Relaxed structures: AuGa2

In AuGa2, one Ga atom in 16 was replaced by Sn or Hg. All runs used one cell of 24 atoms, in which the atoms and the lattice relaxed.

Sn substituting for Ga in AuGa2 (Fm-3m), 1 in 16, relaxed in r2SCAN (VASP):
{"group": "F-43m", "cell": {"a": 12.279}, "sites": [["Au", "16e", 0.1258, 0.1258, 0.6258], ["Au", "16e", 0.1285, 0.1285, 0.1285], ["Ga", "4b", 0, 0, 0.5], ["Ga", "4c", 0.25, 0.25, 0.25], ["Ga", "4d", 0.25, 0.25, 0.75], ["Ga", "24f", 0, 0, 0.2541], ["Ga", "24g", 0.0006, 0.25, 0.75], ["Sn", "4a", 0, 0, 0]]}

Sn substituting for Ga in AuGa2 (Fm-3m), 1 in 16, relaxed in PBEsol (VASP):
{"group": "F-43m", "cell": {"a": 12.237}, "sites": [["Au", "16e", 0.1257, 0.1257, 0.6257], ["Au", "16e", 0.1284, 0.1284, 0.1284], ["Ga", "4b", 0, 0, 0.5], ["Ga", "4c", 0.25, 0.25, 0.25], ["Ga", "4d", 0.25, 0.25, 0.75], ["Ga", "24f", 0, 0, 0.2539], ["Ga", "24g", 0.0008, 0.25, 0.75], ["Sn", "4a", 0, 0, 0]]}

Hg substituting for Ga in AuGa2 (Fm-3m), 1 in 16, relaxed in r2SCAN (VASP):
{"group": "F-43m", "cell": {"a": 12.287}, "sites": [["Au", "16e", 0.1251, 0.1251, 0.6251], ["Au", "16e", 0.1304, 0.1304, 0.1304], ["Ga", "4b", 0, 0, 0.5], ["Ga", "4c", 0.25, 0.25, 0.25], ["Ga", "4d", 0.25, 0.25, 0.75], ["Ga", "24f", 0, 0, 0.25], ["Ga", "24g", 0.0019, 0.25, 0.75], ["Hg", "4a", 0, 0, 0]]}

Hg substituting for Ga in AuGa2 (Fm-3m), 1 in 16, relaxed in PBEsol (VASP):
{"group": "F-43m", "cell": {"a": 12.239}, "sites": [["Au", "16e", 0.1251, 0.1251, 0.6251], ["Au", "16e", 0.1302, 0.1302, 0.1302], ["Ga", "4b", 0, 0, 0.5], ["Ga", "4c", 0.25, 0.25, 0.25], ["Ga", "4d", 0.25, 0.25, 0.75], ["Ga", "24f", 0, 0, 0.2494], ["Ga", "24g", 0.0019, 0.25, 0.75], ["Hg", "4a", 0, 0, 0]]}
